BaEr2FeO5 (I4/mcm)

The starting structure is that of BaPr2FeS5 (I4/mcm), with Pr replaced by Er, and S replaced by O.

Method
VASP relaxed the atoms and the lattice in PBE+U, with PBE PAW potentials (O, Fe_pv, Ba_sv_GW, Er_3), a 520 eV cutoff, Gaussian smearing of 0.05 eV, U = 5.3 eV on Fe d and 5×5×5 k-points along the computed cell's own vectors. r2SCAN was run once at that geometry, with no U, from the same starting spins. The spins are collinear and spin–orbit coupling is left out, so no moment has an orbital part. An atom's moment is the part within a sphere round it, so the atoms' moments needn't add up to the cell's. In a test, such moments on V to Ni lay typically 0.2 to 0.4 μB from measured ordered moments. In a test, a search of spin orders like the one below ended with antiparallel spins for three in four known antiferromagnets, and with parallel ones for seven in eight ferromagnets.

Computing times, on virtual CPUs of a shared server
Method | k-points | Work | Runs | Total CPU time
PBE+U (VASP) | 5×5×5 | 1 cell of 18 atoms, relaxed | 3 | 64 min
r2SCAN (VASP) | 5×5×5 | 1 cell of 18 atoms, fixed geometry | 1 | 89 min
A total includes any relaxation, mostly from another method's geometry, and further runs for band edges, spin states, other properties or references, whose cells and meshes can differ.

The 4f electrons of Er are frozen in the core, as in Er³⁺, so no computed moment includes theirs. By Hund's rules the free ion has 9 μB, from spin and orbit together, and a crystal's field can lower that. The PBE+U formation energy is against the pure elements, each relaxed by the same method but with no U on Fe. It includes the fitted corrections of Wang et al. (2021) that the Materials Project uses: −0.687 eV for each O and −2.256 eV for each Fe. In a test on known compounds, such values lay typically 0.05 eV per atom from measured enthalpies, and over 0.18 in one case of ten. It doesn't show whether the crystal is stable against other compounds.

Results
Net spin moment of the 18-atom cell, without the 4f electrons of Er: PBE+U gives 8.00 μB, r2SCAN gives 8.00 μB
Formation energy: PBE+U gives −3.173 eV/atom
Volume: PBE+U gives 13.79 Å³ per atom

In PBE+U the state given has parallel spins, and a gap at the computed k-points. Its spins started with sizes of 5 μB on Fe. The crystal was first relaxed from a start with parallel spins, and one other pattern of signs was then tried at that geometry. The first state is the one given. The other had antiparallel spins that cancel, and lay 192 meV per atom of Fe above it. An order that wasn't tried may lie lower. The relaxation kept the symmetry of the atoms and their starting spins. Any distortions of under 0.02 Å were then averaged out.

Structure
The crystal is tetragonal (I4/mcm). Its 18-atom cell in JSON:
{"lattice_angstrom": [[-3.26, 3.26, 5.8396], [3.26, -3.26, 5.8396], [3.26, 3.26, -5.8396]], "species": ["O", "O", "O", "O", "O", "O", "O", "O", "O", "O", "Fe", "Fe", "Ba", "Ba", "Er", "Er", "Er", "Er"], "fractional": [[0.9791, 0.4791, 0.2115], [0.7324, 0.2324, 0.2115], [0.0209, 0.5209, 0.7885], [0.5209, 0.7324, 0.5], [0.2324, 0.0209, 0.5], [0.4791, 0.2676, 0.5], [0.7676, 0.9791, 0.5], [0.2676, 0.7676, 0.7885], [0.0, 0.0, 0.0], [0.5, 0.5, 0.0], [0.25, 0.75, 0.5], [0.75, 0.25, 0.5], [0.75, 0.75, 0.0], [0.25, 0.25, 0.0], [0.825, 0.675, 0.5], [0.675, 0.175, 0.85], [0.325, 0.825, 0.15], [0.175, 0.325, 0.5]]}

Spin moments in μB, without the 4f electrons of Er, in the same order of atoms:
PBE+U: 0.04 0.04 0.04 0.04 0.04 0.04 0.04 0.04 0.01 0.01 3.65 3.65 0.00 0.00 0.02 0.02 0.02 0.02
r2SCAN: 0.09 0.09 0.09 0.09 0.09 0.09 0.09 0.09 0.02 0.02 3.48 3.48 0.00 0.00 0.01 0.01 0.01 0.01